Relaxed structures: BaO2

The crystal structure of BaO2 was changed from I4/mmm to anatase, Cmmm, rutile or fluorite. The composition was held, and the atoms and the lattice relaxed within each structure's symmetry.

BaO2 (I41/amd), unstable to distortion according to a learned potential, relaxed in PBE (VASP):
{"group": "I4_1/amd", "origin": 2, "cell": {"a": 4.613, "c": 14.315}, "sites": [["Ba", "4a", 0, 0.25, 0.875], ["O", "8e", 0, 0.25, 0.0425]]}

BaO2 (Cmmm), unstable to distortion according to a learned potential, relaxed in PBEsol (Quantum ESPRESSO):
{"group": "Cmmm", "cell": {"a": 3.883, "b": 7.182, "c": 3.537}, "sites": [["Ba", "2a", 0, 0, 0], ["O", "4j", 0, 0.3957, 0.5]]}

BaO2 (Cmmm), unstable to distortion according to a learned potential, relaxed in PBE (VASP) (doubtful: it relaxed to a cell whose proportions differ from the given one's by over 8%):
{"group": "Cmmm", "cell": {"a": 3.842, "b": 7.835, "c": 3.628}, "sites": [["Ba", "2a", 0, 0, 0], ["O", "4j", 0, 0.403, 0.5]]}

BaO2 (Fm-3m), unstable to distortion according to a learned potential, relaxed in PBEsol (Quantum ESPRESSO) (doubtful):
{"group": "Fm-3m", "cell": {"a": 6.113}, "sites": [["Ba", "4a", 0, 0, 0], ["O", "8c", 0.25, 0.25, 0.25]]}

BaO2 (Fm-3m), unstable to distortion according to a learned potential, relaxed in PBE (VASP):
{"group": "Fm-3m", "cell": {"a": 6.217}, "sites": [["Ba", "4a", 0, 0, 0], ["O", "8c", 0.25, 0.25, 0.25]]}
